Tetragonal TiFe2Pd from first principles

TiFe2Pd was derived from MnCo2Ni (Pmm2; itself made from NiFe by substitution) by replacing Ni by Pd, then replacing Mn by Ti, then replacing Co by Fe.

The geometry is from PBE (our DFT code, 420 eV cutoff) under symmetry constraints. Values from the machine-learned potential MACE-MPA-0 follow a separate relaxation.

Computing times, on virtual CPUs of a shared Intel Xeon (Granite Rapids) server
Method | k-points | One run
PBE (our DFT code) | 13×13×5 | 2.2 min on 1 CPU
SCAN (VASP) | 13×13×5 | not given
MACE-MPA-0 | n/a | under 1 s on 1 CPU
One run is the wall time to compute the 4-atom cell from scratch, at fixed geometry with those k-points, plus any analysis of its bands, orbitals and charges, which differs between methods.

The cell's proportions changed by 32% as it relaxed. The density of states is a broadened average over interpolated bands, and can be 20% or more from the value at the Fermi level itself. The Fermi velocity is from interpolated bands, which at times puts it 10 to 20% too low. Bulk TiFe2Pd was computed with parallel spins. At its relaxed geometry under PBE, one antiparallel start ends within 15 meV per magnetic atom, so the true order is left open.

The crystal is tetragonal, P4mm (No. 99), with a = 3.063 Å, c = 5.835 Å. Its sites are Ti 1a (0, 0, 0.522); Fe 1a (0, 0, 0.974), 1b (1/2, 1/2, 0.757); Pd 1b (1/2, 1/2, 0.246).

At 0 K, PBE finds no imaginary vibration at the zone centre.

Property | Method and value
Formation energy (eV/atom) | PBE gives −0.230, MACE-MPA-0 gives −0.232
Spin moment per atom (μB) | PBE gives 1.08
Volume per atom (Å³) | PBE gives 13.69, MACE-MPA-0 gives 13.71
Bulk modulus (GPa) | MACE-MPA-0 gives 149
Density of states at E_F (states/eV per atom) | PBE gives 0.81
Highest phonon at Γ (cm⁻¹) | PBE gives 261, MACE-MPA-0 gives 221
Mean Fermi velocity (10⁵ m/s) | PBE gives 2.5

It has no band gap in PBE.